Tetragonal CsRbMnCl4Br2 from first principles

This crystal was built from K2MnCl4Br2 (I4/mmm) by replacing 50% of the K by Cs in an ordered pattern, then replacing K by Rb.

VASP relaxed the cell in HSE06, with PBE PAW potentials (Cl, Mn_pv, Br, Rb_sv, Cs_sv), a 500 eV cutoff, Gaussian smearing of 0.02 eV, 25% exact exchange screened at 0.2 1/Å, and energies, forces and stresses corrected to twice the k-points along each axis by r2SCAN's change. That geometry also served for PBEsol+U (VASP; U = 4.5 eV on Mn d). A copy was also relaxed with r2SCAN (VASP).

Computing times, on virtual CPUs of a shared AMD EPYC server
Method | k-points | One run
HSE06 (VASP) | 2×2×2 | not given
r2SCAN (VASP) | 5×5×5 | not given
PBEsol+U (VASP) | 5×5×5 | not given
TASK (GPAW) | 5×5×5 | 18 min on 8 CPUs
revTPSS (VASP) | 5×5×5 | not given
PBEsol+DMFT (w2dynamics) | 6×6×6 | not given
One run is the wall time to compute the 9-atom cell from scratch, at fixed geometry with those k-points, plus any analysis of its bands, orbitals and charges, which differs between methods. Semilocal runs correct the energies, forces and stresses of HSE06 (VASP) for a coarse k-mesh, and a single run's time leaves them out. DMFT's k-points and times are for primitive cells, which can have fewer atoms, and one run covers its bands and all the iterations of its loop.

The formation energy's elemental references include the Br2 molecule and antiferromagnetic fcc Mn. The HSE06 k-mesh is coarse, which can put its gap about 0.05 eV off. Bulk CsRbMnCl4Br2 was computed with parallel spins. At its relaxed geometry under PBEsol, one antiparallel start ends within 15 meV per magnetic atom, so the true order is left open.

The crystal is tetragonal (I-4m2). Its primitive cell in fractional coordinates:
a, b, c = 7.357, 7.357, 7.357 Å; α, β, γ = 119.12°, 119.12°, 91.53°
Cl 0.2162 0.2162 0.4324
Cl 0.7838 0.7838 0.5676
Cl 0.2162 0.7838 0
Cl 0.7838 0.2162 0
Cs 0.75 0.25 0.5
Rb 0.25 0.75 0.5
Mn 0 0 0
Br 0.2409 0.2409 0
Br 0.7591 0.7591 0

Property | HSE06 | r2SCAN | PBEsol+U
Band gap (eV) | 1.50 | 0.83 | 0.31
Formation energy (eV/atom) | −1.449 | −1.669 | n/a
Spin moment per atom (μB) | 0.33 | 0.33 | 0.33
Volume per atom (Å³) | 31.68 | 30.11 | n/a

In HSE06 the valence edge is mainly Br p and Cl p; the conduction edge is mainly Mn d and Br p. Dynamical mean-field theory (PBEsol+DMFT in w2dynamics; U = 6.8 eV and J = 0.76 eV on Mn d; a static U of 3 eV on Br p and 4 eV on Cl p) describes the paramagnet at 600 K. Such results depend on U and J, and a gap is typically 0.6 eV off. The paramagnet is an insulator, whose states are 6% Mn d just below the gap and 40% just above. It has a gap of about 1.4 eV and unscreened d moments of up to 3.3 μB.

At 0 K, the machine-learned potential PET-OMat-S finds no imaginary vibration in a supercell of 72 atoms.